Relaxed structures: Ag3Cd3Sn2

Shear strain was applied to Ag3Cd3Sn2 between [001] and [100]. The strain is the decrease of the right angle between them, in hundredths of a radian. Indices refer to the conventional cell of the ordered crystal (Pmm2). Only the atoms relaxed in the strained cells.

Ag3Cd3Sn2 (Pmm2), +0.75% shear strain between [001] and [100], relaxed in PBEsol (VASP):
{"group": "Pm", "cell": {"a": 4.615, "b": 5.952, "c": 6.017, "beta": 90.43}, "sites": [["Ag", "1a", 0.4989, 0, 0.7187], ["Ag", "2c", 0.5003, 0.2392, 0.1565], ["Cd", "1b", 0.0003, 0.5, 0.2757], ["Cd", "2c", 0.9999, 0.2496, 0.8541], ["Sn", "1a", 0.0004, 0, 0.374], ["Sn", "1b", 0.5002, 0.5, 0.6105]]}

Ag3Cd3Sn2 (Pmm2), +1.5% shear strain between [001] and [100], relaxed in PBEsol (VASP):
{"group": "Pm", "cell": {"a": 4.615, "b": 5.952, "c": 6.017, "beta": 90.86}, "sites": [["Ag", "1a", 0.4977, 0, 0.7187], ["Ag", "2c", 0.5005, 0.2392, 0.1565], ["Cd", "1b", 0.0006, 0.5, 0.2758], ["Cd", "2c", 0.9997, 0.2496, 0.854], ["Sn", "1a", 0.0008, 0, 0.3738], ["Sn", "1b", 0.5005, 0.5, 0.6106]]}

Ag3Cd3Sn2 (Pmm2), +2.25% shear strain between [001] and [100], relaxed in PBEsol (VASP):
{"group": "Pm", "cell": {"a": 4.616, "b": 5.952, "c": 6.018, "beta": 91.29}, "sites": [["Ag", "1a", 0.4967, 0, 0.7188], ["Ag", "2c", 0.5007, 0.2392, 0.1566], ["Cd", "1b", 0.0008, 0.5, 0.2758], ["Cd", "2c", 0.9996, 0.2495, 0.8538], ["Sn", "1a", 0.0014, 0, 0.3735], ["Sn", "1b", 0.5007, 0.5, 0.6109]]}
